Crystal record: Pt5Ag (P-62m)

This crystal was derived from Pt5Cu (P-62m) by replacing Cu by Ag.

How was it computed?
PBEsol: plane-wave DFT (our DFT code), gave the structure
HSE06: hybrid DFT (our DFT code), relaxed for itself
SevenNet-l3i5: machine-learned potential, relaxed for itself
r2SCAN: meta-GGA DFT (our DFT code), relaxed for itself

Computing times, on virtual CPUs of a shared AMD EPYC server
Method | k-points | One run
PBEsol (our DFT code) | 9×9×8 | 45 s on 1 CPU
MN12-L (VASP) | 9×9×8 | not given
r2SCAN (our DFT code) | 9×9×8 | 49 s on 1 CPU
HSE06 (our DFT code) | 7×7×7 | 63 s on 4 CPUs
SevenNet-l3i5 | n/a | under 1 s on 1 CPU
One run is the wall time to compute the 6-atom cell from scratch, at fixed geometry with those k-points, plus any analysis of its bands, orbitals and charges, which differs between methods.

HSE06 tends to make a metal's bands too wide and its moments too large, so a GGA is often nearer to measurement. The density of states is a broadened average over interpolated bands, and can be 20% or more from the value at the Fermi level itself.

Where are the atoms?
Hexagonal, P-62m (No. 189), with a = 4.789 Å, c = 4.628 Å
Ag 1a (0, 0, 0)
Pt 2c (1/3, 2/3, 0), 3g (0, 0.3437, 1/2)

What does the calculation predict?
Property | PBEsol | HSE06 | SevenNet-l3i5 | r2SCAN
Formation energy (eV/atom) | 0.087 | 0.092 | 0.026 | 0.077
Volume per atom (Å³) | 15.32 | 15.55 | 16.45 | 15.64
Bulk modulus (GPa) | 245 | n/a | 144 | 222
Density of states at E_F (states/eV per atom) | 1.60 | 1.20 | n/a | 1.55
Shear modulus (GPa) | 60 | n/a | 48 | 48
Debye temperature from elasticity (K) | 237 | n/a | 214 | 214
Highest phonon at Γ (cm⁻¹) | 188 | 185 | 164 | 179

It has no band gap in PBEsol, and the states at the Fermi level are mainly Pt d. It has none in HSE06 either.

What is known of its stability?
At 0 K, PBEsol finds no imaginary vibration at the zone centre, though HSE06 finds a vibration that is very soft or unstable. In PBEsol it is unstable against its elements.